Relaxed structures: GeSi5N8

One point defect at a time was put into GeSi5N8: N vacancy (site 5 of 8); Si vacancy (site 2 of 5). The perfect cell has 28 atoms. Its lattice was held, and the atoms relaxed.

A neutral N vacancy (site 5 of 8) in GeSi5N8 (Pm), 28-atom cell, spin-polarized, relaxed in PBE (VASP):
27
Lattice="0 -5.91 0 -3.8655 0 6.6803 -3.8891 2.955 -6.6939" pbc="T T T"
N -4.987 -1.477 -4.572
N -4.977 1.477 -4.573
Ge -4.111 -2.952 -3.995
Ge -4.111 -0.003 -3.995
N -3.875 -2.946 -2.174
N -3.875 -0.009 -2.174
N -1.394 -1.477 -1.996
Si -2.228 -2.983 -1.558
Si -2.228 0.028 -1.558
Si -5.295 -2.953 -1.159
Si -5.295 -0.002 -1.159
N -5.327 -1.477 -0.203
N -5.328 1.477 -0.213
N -2.47 -2.963 0.193
N -2.47 0.008 0.193
Si -2.518 -4.432 1.143
Si -2.5 -1.477 1.132
Si -5.45 -1.477 1.544
Si -5.469 1.477 1.526
N -6.26 -2.956 2
N -6.26 0.001 2
N -3.883 -4.432 2.234
N -3.852 -1.477 2.229
Si -3.692 -4.432 3.985
Si -3.66 -1.477 3.976
N -2.828 -2.959 4.488
N -2.828 0.004 4.488
